Relaxed structures: BaRu2As2

Films of BaRu2As2 with (101) faces were cut to different thicknesses. Each has the bulk's composition, and bare surfaces. Indices refer to the conventional cell of the ordered crystal (I4/mmm). The in-plane lattice was held at the bulk's, and all atoms relaxed.

The (101) surface of BaRu2As2 (I4/mmm), 3.9 Å film, relaxed in r2SCAN (VASP):
5
Lattice="6.8652 0.0438 0 -1.288 3.9596 0 0 0 15.7611" pbc="T T F"
As 0.434 2.33 6.458
Ru 2.056 0.669 7.008
Ba 4.261 3.575 7.881
Ru 0.888 2.478 8.754
As 2.511 0.817 9.303

The (101) surface of BaRu2As2 (I4/mmm), 3.9 Å film, relaxed in PBEsol (VASP):
5
Lattice="6.7013 0.0001 0 -1.2823 3.9423 0 0 0 15.7611" pbc="T T F"
As 0.455 2.328 6.415
Ru 2.041 0.664 7.031
Ba 4.137 3.525 7.881
Ru 0.813 2.444 8.731
As 2.399 0.78 9.346

The (101) surface of BaRu2As2 (I4/mmm), 7.8 Å film, relaxed in r2SCAN (VASP):
10
Lattice="6.8652 0.0438 0 -1.288 3.9596 0 0 0 19.6813" pbc="T T F"
As 0.551 2.368 6.497
Ru 2.155 0.701 7.036
Ba 4.33 3.598 7.699
Ru 0.854 2.467 8.878
As 2.618 0.851 9.363
As 5.875 1.911 10.319
Ru 0.774 0.252 10.803
Ba 2.875 3.124 11.982
Ru -0.527 2.018 12.645
As 1.077 0.35 13.184

The (101) surface of BaRu2As2 (I4/mmm), 7.8 Å film, relaxed in PBEsol (VASP):
10
Lattice="6.7013 0.0001 0 -1.2823 3.9423 0 0 0 19.6813" pbc="T T F"
As 0.576 2.367 6.509
Ru 2.158 0.702 7.075
Ba 4.237 3.558 7.677
Ru 0.843 2.454 8.899
As 2.604 0.847 9.398
As 5.669 1.844 10.283
Ru 0.728 0.237 10.782
Ba 2.754 3.075 12.005
Ru -0.586 1.989 12.607
As 0.996 0.324 13.172

The (101) surface of BaRu2As2 (I4/mmm), 11.8 Å film, relaxed in r2SCAN (VASP):
15
Lattice="6.8652 0.0438 0 -1.288 3.9596 0 0 0 23.6016" pbc="T T F"
As 0.414 2.324 6.482
Ru 2.031 0.661 6.993
Ba 4.293 3.586 7.716
Ru 0.801 2.45 8.856
As 2.58 0.839 9.292
As 5.915 1.924 10.415
Ru 0.797 0.259 10.816
Ba 2.944 3.147 11.801
Ru -0.486 2.031 12.786
As 1.261 0.41 13.187
As 4.596 1.495 14.31
Ru 5.088 3.844 14.746
Ba 1.595 2.708 15.885
Ru 5.146 1.674 16.608
As 5.474 3.97 17.119

The (101) surface of BaRu2As2 (I4/mmm), 11.8 Å film, relaxed in PBEsol (VASP):
15
Lattice="6.7013 0.0001 0 -1.2823 3.9423 0 0 0 23.6016" pbc="T T F"
As 0.471 2.333 6.494
Ru 2.065 0.672 7.032
Ba 4.235 3.557 7.737
Ru 0.816 2.445 8.878
As 2.59 0.843 9.329
As 5.751 1.871 10.409
Ru 0.792 0.258 10.823
Ba 2.854 3.108 11.801
Ru -0.503 2.016 12.778
As 1.24 0.403 13.193
As 4.4 1.431 14.273
Ru 4.893 3.771 14.723
Ba 1.474 2.659 15.865
Ru 4.925 1.602 16.569
As 5.237 3.883 17.108
